Relaxed structures: TaO2

Films of TaO2 with (110) faces were cut to different thicknesses. Each has the bulk's composition, and bare surfaces. The in-plane lattice was held at the bulk's, and all atoms relaxed.

TaO2 (I41/amd), relaxed in rev-vdW-DF2 (VASP):
{"group": "I4_1/amd", "origin": 2, "cell": {"a": 4.03, "c": 8.749}, "sites": [["O", "8e", 0, 0.25, 0.1211], ["Ta", "4a", 0, 0.25, 0.875]]}

The (110) surface of TaO2 (I41/amd), 4.3 Å film, relaxed in r2SCAN (VASP):
9
Lattice="5.2242 -0.0153 0 -2.1213 4.7742 0 0 0 15.8357" pbc="T T F"
O 0.603 1.477 6.349
O 2.5 3.282 6.349
Ta -1.061 2.387 6.66
O 3.342 1.212 7.918
Ta 1.551 2.379 7.918
O -0.239 3.547 7.918
Ta 2.612 -0.008 9.176
O 1.108 1.147 9.487
O 1.995 3.612 9.487

The (110) surface of TaO2 (I41/amd), 4.3 Å film, relaxed in PBEsol (GPAW):
9
Lattice="5.1905 0.0038 0 -2.0902 4.751 0 0 0 15.8357" pbc="T T F"
O 0.617 1.471 6.336
O 2.484 3.284 6.336
Ta -1.045 2.375 6.671
O 3.34 1.211 7.918
Ta 1.55 2.377 7.918
O -0.239 3.544 7.918
Ta 2.595 0.002 9.165
O 1.097 1.158 9.5
O 2.003 3.597 9.5

The (110) surface of TaO2 (I41/amd), 5.7 Å film, relaxed in r2SCAN (VASP):
12
Lattice="5.2242 -0.0153 0 -2.1213 4.7742 0 0 0 17.2536" pbc="T T F"
O 0.58 1.458 6.307
O 2.523 3.301 6.307
Ta -1.061 2.387 6.737
Ta 1.551 2.379 7.836
O 3.376 1.141 7.884
O -0.273 3.618 7.884
Ta 2.612 -0.008 9.418
O 0.787 1.231 9.37
O 2.316 3.528 9.37
Ta 0 0 10.516
O 3.584 0.913 10.946
O -0.481 3.846 10.946

The (110) surface of TaO2 (I41/amd), 5.7 Å film, relaxed in PBEsol (GPAW):
12
Lattice="5.1905 0.0038 0 -2.0902 4.751 0 0 0 17.2536" pbc="T T F"
O 0.597 1.439 6.32
O 2.503 3.316 6.32
Ta -1.045 2.375 6.736
Ta 1.55 2.377 7.836
O 3.357 1.148 7.884
O -0.257 3.607 7.884
Ta 2.595 0.002 9.418
O 0.788 1.232 9.37
O 2.312 3.523 9.37
Ta 0 0 10.517
O 3.548 0.94 10.933
O -0.448 3.814 10.933

The (110) surface of TaO2 (I41/amd), 7.1 Å film, relaxed in r2SCAN (VASP):
15
Lattice="5.2242 -0.0153 0 -2.1213 4.7742 0 0 0 18.6714" pbc="T T F"
O 0.575 1.478 6.329
O 2.528 3.281 6.329
Ta -1.061 2.387 6.685
O 3.344 1.181 7.856
O -0.241 3.578 7.856
Ta 1.551 2.379 7.954
Ta 2.612 -0.008 9.336
O 0.705 1.236 9.336
O 2.398 3.523 9.336
Ta 0 0 10.718
O 3.405 1.142 10.815
O -0.302 3.617 10.815
Ta -1.061 2.387 11.987
O 0.431 1.257 12.342
O 2.672 3.502 12.342

The (110) surface of TaO2 (I41/amd), 7.1 Å film, relaxed in PBEsol (GPAW):
15
Lattice="5.1905 0.0038 0 -2.0902 4.751 0 0 0 18.6714" pbc="T T F"
O 0.591 1.466 6.332
O 2.509 3.289 6.332
Ta -1.045 2.375 6.699
O 3.336 1.181 7.866
Ta 1.55 2.377 7.947
O -0.236 3.574 7.866
Ta 2.595 0.002 9.336
O 0.707 1.233 9.336
O 2.393 3.522 9.336
Ta 0 0 10.725
O 3.375 1.155 10.805
O -0.275 3.6 10.805
Ta -1.045 2.375 11.973
O 0.447 1.245 12.339
O 2.653 3.51 12.339

The (110) surface of TaO2 (I41/amd), 7.1 Å film, relaxed in rev-vdW-DF2 (VASP):
15
Lattice="5.2207 -0.002 0 -2.1077 4.7763 0 0 0 18.6714" pbc="T T F"
O 0.592 1.465 6.326
O 2.521 3.309 6.326
Ta -1.054 2.388 6.675
O 3.35 1.184 7.853
Ta 1.556 2.387 7.943
O -0.237 3.59 7.853
Ta 2.61 -0.001 9.336
O 0.706 1.24 9.336
O 2.407 3.534 9.336
Ta 0 0 10.728
O 3.397 1.154 10.819
O -0.284 3.62 10.819
Ta -1.054 2.388 11.997
O 0.454 1.255 12.345
O 2.659 3.52 12.345
